Relaxed structures: NbPd5Ag2

In NbPd5Ag2, a fraction x of the Nb atoms was replaced by Ta. Every composition used one cell of 16 atoms with 2 of these sites, and the atoms and the lattice relaxed.

NbPd5Ag2 (Fmmm), relaxed in r2SCAN:
{"group": "Fmmm", "cell": {"a": 5.651, "b": 5.652, "c": 15.717}, "sites": [["Ag", "8i", 0, 0, 0.2529], ["Nb", "4a", 0, 0, 0], ["Pd", "4b", 0, 0, 0.5], ["Pd", "16j", 0.25, 0.25, 0.1187]]}

NbPd5Ag2 (Fmmm), relaxed in PBEsol:
{"group": "Fmmm", "cell": {"a": 5.605, "b": 5.606, "c": 15.565}, "sites": [["Ag", "8i", 0, 0, 0.2525], ["Nb", "4a", 0, 0, 0], ["Pd", "4b", 0, 0, 0.5], ["Pd", "16j", 0.25, 0.25, 0.1194]]}

NbPd5Ag2 (Fmmm), relaxed in HSE06:
{"group": "Fmmm", "cell": {"a": 5.646, "b": 5.648, "c": 15.769}, "sites": [["Ag", "8i", 0, 0, 0.2534], ["Nb", "4a", 0, 0, 0], ["Pd", "4b", 0, 0, 0.5], ["Pd", "16j", 0.25, 0.25, 0.1175]]}

TaNbPd10Ag4 (Cmmm), relaxed in PBEsol:
{"group": "Cmmm", "cell": {"a": 5.604, "b": 15.564, "c": 5.605}, "sites": [["Ag", "4i", 0, 0.2528, 0], ["Ag", "4j", 0, 0.2475, 0.5], ["Nb", "2c", 0, 0.5, 0.5], ["Pd", "2b", 0, 0.5, 0], ["Pd", "2d", 0, 0, 0.5], ["Pd", "16r", 0.2495, 0.1193, 0.2496], ["Ta", "2a", 0, 0, 0]]}

TaNbPd10Ag4 (Cmmm), relaxed in HSE06:
{"group": "Cmmm", "cell": {"a": 5.645, "b": 15.782, "c": 5.647}, "sites": [["Ag", "4i", 0, 0.2537, 0], ["Ag", "4j", 0, 0.2465, 0.5], ["Nb", "2c", 0, 0.5, 0.5], ["Pd", "2b", 0, 0.5, 0], ["Pd", "2d", 0, 0, 0.5], ["Pd", "16r", 0.2494, 0.1174, 0.2495], ["Ta", "2a", 0, 0, 0]]}

TaPd5Ag2 (Fmmm), relaxed in r2SCAN:
{"group": "Fmmm", "cell": {"a": 5.643, "b": 5.644, "c": 15.732}, "sites": [["Ag", "8i", 0, 0, 0.2533], ["Pd", "4b", 0, 0, 0.5], ["Pd", "16j", 0.25, 0.25, 0.1182], ["Ta", "4a", 0, 0, 0]]}

TaPd5Ag2 (Fmmm), relaxed in PBEsol:
{"group": "Fmmm", "cell": {"a": 5.603, "b": 5.604, "c": 15.566}, "sites": [["Ag", "8i", 0, 0, 0.2528], ["Pd", "4b", 0, 0, 0.5], ["Pd", "16j", 0.25, 0.25, 0.1191], ["Ta", "4a", 0, 0, 0]]}

TaPd5Ag2 (Fmmm), relaxed in HSE06:
{"group": "Fmmm", "cell": {"a": 5.643, "b": 5.644, "c": 15.802}, "sites": [["Ag", "8i", 0, 0, 0.2539], ["Pd", "4b", 0, 0, 0.5], ["Pd", "16j", 0.25, 0.25, 0.1172], ["Ta", "4a", 0, 0, 0]]}
